Relaxed structures: HfNbSn2S8

In HfNbSn2S8, every S atom was replaced by Se or Te. Each began in the structure of HfNbSn2S8, and the atoms and the lattice relaxed within its symmetry.

HfNbSn2Se8 (Cm), held on the lattice of HfNbSn2S8, relaxed in PBE+D3(BJ) (VASP):
{"group": "Cm", "cell": {"a": 23.602, "b": 3.572, "c": 6.41, "beta": 105.39}, "sites": [["Hf", "2a", 0.4991, 0.5, 0.0029], ["Nb", "2a", 0.2495, 0, 0.2468], ["Se", "2a", 0.0709, 0.5, 0.9133], ["Se", "2a", 0.0718, 0, 0.3959], ["Se", "2a", 0.1799, 0, 0.8662], ["Se", "2a", 0.1804, 0.5, 0.3375], ["Se", "2a", 0.3196, 0.5, 0.162], ["Se", "2a", 0.321, 0, 0.6286], ["Se", "2a", 0.4279, 0, 0.0906], ["Se", "2a", 0.4286, 0.5, 0.6047], ["Sn", "2a", 0.0006, 0.5, 0.5], ["Sn", "2a", 0.2508, 0.5, 0.7514]]}
